Relaxed structures: ZrTaN2

Films of ZrTaN2 with (10-10) faces were cut to different thicknesses. Each has the bulk's composition, and bare surfaces. The in-plane lattice was held at the bulk's, and all atoms relaxed.

The (10-10) surface of ZrTaN2 (P-3m1), 5.2 Å film, relaxed in PBEsol (VASP):
8
Lattice="3.001 0 0 0 5.8396 0 0 0 17.3297" pbc="T T F"
N 0 4.326 6.789
Zr 1.5 5.779 7.265
Ta 1.5 3.029 7.452
N 0 1.501 8.214
N 1.5 4.338 9.116
Ta 0 2.811 9.877
Zr 0 0.061 10.064
N 1.5 1.513 10.541

The (10-10) surface of ZrTaN2 (P-3m1), 7.8 Å film, relaxed in PBEsol (VASP):
12
Lattice="3.001 0 0 0 5.8396 0 0 0 19.9274" pbc="T T F"
N 0 4.279 6.764
Zr 1.5 5.786 7.254
Ta 1.5 3.014 7.438
N 0 1.536 8.246
N 1.5 4.32 9.082
Zr 0 0 9.964
Ta 0 2.92 9.964
N 1.5 1.52 10.845
N 0 4.304 11.682
Ta 1.5 2.826 12.49
Zr 1.5 0.053 12.674
N 0 1.561 13.164

The (10-10) surface of ZrTaN2 (P-3m1), 10.4 Å film, relaxed in PBEsol (VASP):
16
Lattice="3.001 0 0 0 5.8396 0 0 0 22.5252" pbc="T T F"
N 0 4.307 6.764
Zr 1.5 5.794 7.231
Ta 1.5 3.016 7.429
N 0 1.533 8.224
N 1.5 4.312 9.095
Ta 0 2.91 9.938
Zr 0 0.018 9.961
N 1.5 1.553 10.863
N 0 4.287 11.662
Ta 1.5 2.93 12.587
Zr 1.5 5.822 12.564
N 0 1.527 13.43
N 1.5 4.307 14.302
Ta 0 2.824 15.097
Zr 0 0.045 15.294
N 1.5 1.533 15.762
